Relaxed structures: GaAlO3

Hydrostatic pressure was applied to GaAlO3. The atoms and the lattice relaxed at each pressure.

GaAlO3 (R32), at 2.5 GPa, relaxed in PBE (VASP):
{"group": "R32", "cell": {"a": 4.924, "c": 13.311}, "sites": [["Al", "6c", 0, 0, 0.3967], ["Ga", "6c", 0, 0, 0.1048], ["O", "9d", 0, 0.6821, 0], ["O", "9e", 0, 0.2929, 0.5]]}

GaAlO3 (R32), at 5 GPa, relaxed in PBE (VASP):
{"group": "R32", "cell": {"a": 4.907, "c": 13.255}, "sites": [["Al", "6c", 0, 0, 0.3967], ["Ga", "6c", 0, 0, 0.1048], ["O", "9d", 0, 0.6821, 0], ["O", "9e", 0, 0.2929, 0.5]]}

GaAlO3 (R32), at 7.5 GPa, relaxed in PBE (VASP):
{"group": "R32", "cell": {"a": 4.891, "c": 13.202}, "sites": [["Al", "6c", 0, 0, 0.3967], ["Ga", "6c", 0, 0, 0.1049], ["O", "9d", 0, 0.682, 0], ["O", "9e", 0, 0.2929, 0.5]]}
